Crystal record: BaCaV2O6 (P4/mmm)

BaCaV2O6 was derived from SrCaV2O6 (P4/mmm; itself made from SrVO3 by substitution) by replacing Sr by Ba.

Method
The geometry is from PBE (VASP, 520 eV cutoff) under symmetry constraints. Values from the machine-learned potential SevenNet-0 follow a separate relaxation.

Computing times, on virtual CPUs of a shared server
Method | k-points | One run
PBE (VASP) | 9×9×5 | 4.2 min on 4 CPUs
SevenNet-0 | n/a | under 1 s on 1 CPU
One run is the wall time to compute the 10-atom cell from scratch, at fixed geometry with those k-points, plus any analysis of its bands, orbitals and charges, which differs between methods.

A machine-learned potential finds that this structure, once disturbed, distorts and gains at least 11 meV per atom. The density of states is a broadened average over interpolated bands, and can be 20% or more from the value at the Fermi level itself. In a related crystal, the spin moment per atom still moved on a denser k-mesh. PBE often misses the gap of magnetic compounds like this one. The spins were started parallel, and another order may lie lower.

Structure
The crystal is tetragonal (P4/mmm). Its primitive cell in extended XYZ format, in Å:
10
Lattice="3.8912 0 0 0 3.8912 0 0 0 7.7548" pbc="T T T"
O 0 1.946 2.057
O 1.946 0 2.057
O 1.946 1.946 0
O 0 1.946 5.698
O 1.946 0 5.698
O 1.946 1.946 3.877
Ca 0 0 3.877
V 1.946 1.946 2.02
V 1.946 1.946 5.735
Ba 0 0 0

Properties
Property | PBE | SevenNet-0
Formation energy (eV/atom) | −2.691 | n/a
Spin moment per atom (μB) | 0.07 | n/a
Volume per atom (Å³) | 11.74 | 12.12
Bulk modulus (GPa) | n/a | 146
Density of states at E_F (states/eV per atom) | 0.34 | n/a

It has no band gap in PBE, and the states at the Fermi level are mainly V d.

Stability
At 0 K, SevenNet-0 finds it unstable, with imaginary vibration at the zone centre (down to 53i cm⁻¹).